Relaxed structures: TaNbAsP

Films of TaNbAsP with (100) faces were cut to different thicknesses. Each has the bulk's composition, and bare surfaces. Indices refer to the conventional cell of the ordered crystal (Imm2). The in-plane lattice was held at the bulk's, and all atoms relaxed.

TaNbAsP (Imm2), relaxed in PBEsol (GPAW):
{"group": "Imm2", "cell": {"a": 3.361, "b": 3.389, "c": 11.465}, "sites": [["As", "2b", 0, 0.5, 0.083], ["Nb", "2a", 0, 0, 0.2546], ["P", "2a", 0, 0, 0.8323], ["Ta", "2b", 0, 0.5, 0.4953]]}

The (100) surface of TaNbAsP (Imm2), 5.0 Å film, relaxed in PBEsol (GPAW):
12
Lattice="3.3886 0 0 0 11.4648 0 0 0 16.3594" pbc="T T F"
As 1.694 4.692 6.333
Nb 0 2.695 6.535
Ta 1.694 0.398 6.559
P 0 7.498 6.611
P 1.694 2.117 8.18
Ta 0 5.617 8.18
Nb 1.694 8.457 8.18
As 0 10.617 8.18
P 0 7.498 9.748
Ta 1.694 0.398 9.8
Nb 0 2.695 9.825
As 1.694 4.692 10.027

The (100) surface of TaNbAsP (Imm2), 6.7 Å film, relaxed in PBEsol (GPAW):
16
Lattice="3.3886 0 0 0 11.4648 0 0 0 18.039" pbc="T T F"
As 1.694 4.618 6.356
P 0 7.506 6.409
Ta 1.694 0.426 6.642
Nb 0 2.693 6.766
Ta 0 5.72 8.05
Nb 1.694 8.538 7.95
As 0 10.601 8.114
P 1.694 1.968 8.442
P 0 7.7 9.597
As 1.694 4.868 9.925
Ta 1.694 11.452 9.989
Nb 0 2.805 10.089
Nb 1.694 8.425 11.273
Ta 0 6.159 11.397
P 1.694 1.774 11.63
As 0 10.351 11.683

The (100) surface of TaNbAsP (Imm2), 8.4 Å film, relaxed in PBEsol (GPAW):
20
Lattice="3.3886 0 0 0 11.4648 0 0 0 19.7187" pbc="T T F"
As 1.694 4.636 6.364
Ta 1.694 0.383 6.537
Nb 0 2.678 6.595
P 0 7.618 6.564
Ta 0 5.74 8.072
As 0 10.55 8.078
Nb 1.694 8.499 8.19
P 1.694 1.968 8.275
Ta 1.694 0.028 9.859
Nb 0 2.872 9.859
As 1.694 4.836 9.859
P 0 7.563 9.859
P 1.694 1.968 11.444
Nb 1.694 8.499 11.528
Ta 0 5.74 11.646
As 0 10.55 11.64
Nb 0 2.678 13.124
Ta 1.694 0.383 13.182
P 0 7.618 13.155
As 1.694 4.636 13.355

The (100) surface of TaNbAsP (Imm2), 10.1 Å film, relaxed in PBEsol (GPAW):
24
Lattice="3.3886 0 0 0 11.4648 0 0 0 21.3984" pbc="T T F"
As 1.694 4.644 6.338
P 0 7.581 6.506
Ta 1.694 0.416 6.587
Nb 0 2.691 6.672
Ta 0 5.723 8.04
Nb 1.694 8.502 8.094
As 0 10.565 8.083
P 1.694 1.999 8.344
As 1.694 4.799 9.832
P 0 7.592 9.771
Ta 1.694 0.035 9.871
Nb 0 2.824 9.992
Nb 1.694 8.557 11.407
Ta 0 5.767 11.527
P 1.694 1.86 11.627
As 0 10.531 11.567
P 0 7.731 13.054
Nb 0 2.769 13.304
As 1.694 4.833 13.315
Ta 1.694 11.455 13.358
Nb 1.694 8.424 14.727
Ta 0 6.149 14.811
P 1.694 1.849 14.893
As 0 10.376 15.061
